Computed properties of Mg4IrPtIn2 (P-6m2)

Mg4IrPtIn2 was derived from Mg4IrPtAl2 (P-6m2) by replacing Al by In.

Method
Structure relaxed by r2SCAN in our DFT code. Relaxed separately: PBEsol (our DFT code), the machine-learned potential PET-OMat-S and SCAN+rVV10 (VASP).

Computing times, on virtual CPUs of a shared AMD EPYC server
Method | k-points | One run
r2SCAN (our DFT code) | 10×10×4 | 89 s on 1 CPU
PBEsol (our DFT code) | 10×10×4 | 45 s on 1 CPU
r2SCAN+SOC (our DFT code) | 10×10×4 | 1.8 min on 2 CPUs
SCAN+rVV10 (VASP) | 10×10×4 | not given
HSE06 (our DFT code) | 8×8×3 | 82 s on 4 CPUs
PET-OMat-S | n/a | under 1 s on 1 CPU
One run is the wall time to compute the 8-atom cell from scratch, at fixed geometry with those k-points, plus any analysis of its bands, orbitals and charges, which differs between methods.

SCAN+rVV10 is the meta-GGA SCAN with nonlocal correlation for dispersion forces. The density of states is a broadened average over interpolated bands, and can be 20% or more from the value at the Fermi level itself.

Structure
data_Mg4IrPtIn2
_symmetry_space_group_name_H-M 'P-6m2'
_symmetry_Int_Tables_number 187
_cell_length_a 4.624
_cell_length_b 4.624
_cell_length_c 8.386
_cell_angle_alpha 90
_cell_angle_beta 90
_cell_angle_gamma 120
loop_
_atom_site_label
_atom_site_fract_x
_atom_site_fract_y
_atom_site_fract_z
Mg1 0.6667 0.3333 0.3243
Mg2 0 0 0.1699
In1 0.3333 0.6667 0
In2 0.3333 0.6667 0.5
Ir1 0.6667 0.3333 0
Pt1 0 0 0.5

Properties
Property | Method and value
Formation energy (eV/atom) | r2SCAN gives −0.491, PBEsol gives −0.417, PET-OMat-S gives −0.441, SCAN+rVV10 gives −0.577
Volume per atom (Å³) | r2SCAN gives 19.41, PBEsol gives 19.22, PET-OMat-S gives 19.78, SCAN+rVV10 gives 18.78
Bulk modulus (GPa) | PBEsol gives 92, PET-OMat-S gives 83
Density of states at E_F (states/eV per atom) | r2SCAN gives 0.50, PBEsol gives 0.51, SCAN+rVV10 gives 0.48
Shear modulus (GPa) | PBEsol gives 32, PET-OMat-S gives 28
Debye temperature from elasticity (K) | PBEsol gives 253, PET-OMat-S gives 240

It has no band gap in r2SCAN. It has none in HSE06 either. Local-orbital PBEsol in the program CP2K has no result, as its relaxation didn't settle in 14 steps.

Stability
At 0 K, PBEsol finds an imaginary vibration in a supercell of 256 atoms, which may only come from too few k-points.